Ti3GaAl2 (Cmmm)

Ti3GaAl2 was modelled from Ti3ZnAl2 (Cmmm) by replacing Zn by Ga.

r2SCAN: meta-GGA DFT (our DFT code), gave the structure
HSE06: hybrid DFT (our DFT code), relaxed for itself

Computing times, on virtual CPUs of a shared AMD EPYC server
Method | k-points | One run
r2SCAN (our DFT code) | 10×10×9 | 46 s on 1 CPU
TM (VASP) | 10×10×9 | not given
r2SCAN+SOC (our DFT code) | 10×10×9 | 54 s on 2 CPUs
HSE06 (our DFT code) | 8×8×7 | 40 s on 4 CPUs
HSE12s (our DFT code) | 8×8×7 | 49 s on 4 CPUs
One run is the wall time to compute the 6-atom cell from scratch, at fixed geometry with those k-points, plus any analysis of its bands, orbitals and charges, which differs between methods.

The plasma energy is the unscreened one, from the bands' slopes on the Fermi surface, which was sampled on a fine grid of its own, and not on the k-mesh. It is not the plasmon's energy, which is shifted by transitions between bands. Among metals that have been measured, Drude fits to optical data mostly come within 10% of such values for simple and noble metals. They are up to about 40% lower for transition metals and their compounds, and lower still for strongly correlated ones. The mean over directions is a root mean square. The resistivity is only the part that phonons cause in a perfect, ordered crystal, by the Boltzmann equation with harmonic phonons and no thermal expansion. In tests, half of 74 compounds measured 1.1 to 2 times r2SCAN's value, or 1.2 to 2.1 times PBEsol's, in part from their defects. A quarter measured more, carbides often several times as much, and a few about a third less than was computed. The mean over directions is the inverse of the mean conductivity, and is near a polycrystal's value. HSE06 tends to make a metal's bands too wide and its moments too large, so a GGA is often nearer to measurement.

Orthorhombic, Cmmm (No. 65), with a = 3.962 Å, b = 11.905 Å, c = 4.027 Å
Al 4j (0, 0.1673, 1/2)
Ti 2a (0, 0, 0), 4i (0, 0.3337, 0)
Ga 2c (0, 1/2, 1/2)

At 0 K, r2SCAN finds no imaginary vibration in a supercell of 288 atoms.

Property | Method and value
Formation energy (eV/atom) | r2SCAN gives −0.483, HSE06 gives −0.484
Volume per atom (Å³) | r2SCAN gives 15.83, HSE06 gives 15.83
Resistivity from phonons at 300 K (mean over directions), in μΩ cm | r2SCAN gives 17.3
Drude plasma energy (mean over directions), in eV | r2SCAN gives 4.84

It has no band gap in r2SCAN, and the states at the Fermi level are mainly Ti d. It has none in HSE06 or HSE12s either.